Magnetic moments of HoFeCrSi2 (Pbcm)

The starting structure is that of Fe2HfSi2 (Pbcm), with Hf replaced by Ho, and the Fe on one of its sites replaced by Cr.

Method
VASP relaxed the atoms and the lattice in PBE, with PBE PAW potentials (Si, Cr_pv, Fe_pv, Ho_3), a 520 eV cutoff, Gaussian smearing of 0.1 eV and 4×4×5 k-points along the computed cell's own vectors. The spins are collinear and spin–orbit coupling is left out, so no moment has an orbital part. An atom's moment is the part within a sphere round it, so the atoms' moments needn't add up to the cell's. In a test, such moments on V to Ni lay typically 0.2 to 0.4 μB from measured ordered moments. In a test, a search of spin orders like the one below ended with antiparallel spins for three in four known antiferromagnets, and with parallel ones for seven in eight ferromagnets.

Computing times, on virtual CPUs of a shared server
Method | k-points | Work | Runs | Total CPU time
PBE (VASP) | 4×4×5 | 1 cell of 20 atoms, relaxed | 5 | 9.2 h
A total includes any relaxation, mostly from another method's geometry, and further runs for band edges, spin states, other properties or references, whose cells and meshes can differ.

The 4f electrons of Ho are frozen in the core, as in Ho³⁺, so no computed moment includes theirs. By Hund's rules the free ion has 10 μB, from spin and orbit together, and a crystal's field can lower that. The PBE formation energy is against the pure elements, each relaxed by the same method, and has no fitted corrections. In a test on known compounds, such values lay typically 0.05 eV per atom from measured enthalpies, and over 0.18 in one case of ten. It doesn't show whether the crystal is stable against other compounds.

Structure
The crystal is orthorhombic, Pbcm (No. 57), with a = 7.819 Å, b = 7.316 Å, c = 5.237 Å. These and the sites are of the conventional cell, and the computed one has 20 atoms.

Element | Site | Position | Spin moment in PBE, without the 4f electrons of Ho (μB)
Si | 4d | 0.4171, 0.4510, 1/4 | −0.07
Si | 4c | 0.0614, 3/4, 0 | −0.05
Cr | 4d | 0.1161, 0.4892, 1/4 | 1.61
Fe | 4c | 0.6136, 1/4, 0 | 1.51
Ho | 4d | 0.2513, 0.0939, 1/4 | −0.01

Results
Net spin moment of the 20-atom cell, without the 4f electrons of Ho: PBE gives 12.00 μB
Formation energy: PBE gives −0.394 eV/atom
Volume: PBE gives 14.98 Å³ per atom

In PBE the state given has parallel spins, and no gap or one of under 0.1 eV. Its spins started with sizes of 3 μB on Cr and 3 μB on Fe. The crystal was first relaxed from a start with parallel spins, and two other patterns of signs were then tried at that geometry. The first state is the one given. The nearest other had antiparallel spins that don't cancel, with a net moment of 9.16 μB for this cell, and lay 27 meV per atom of Cr or Fe above it. An order that wasn't tried may lie lower. The relaxation kept the symmetry of the atoms and their starting spins. Any distortions of under 0.02 Å were then averaged out.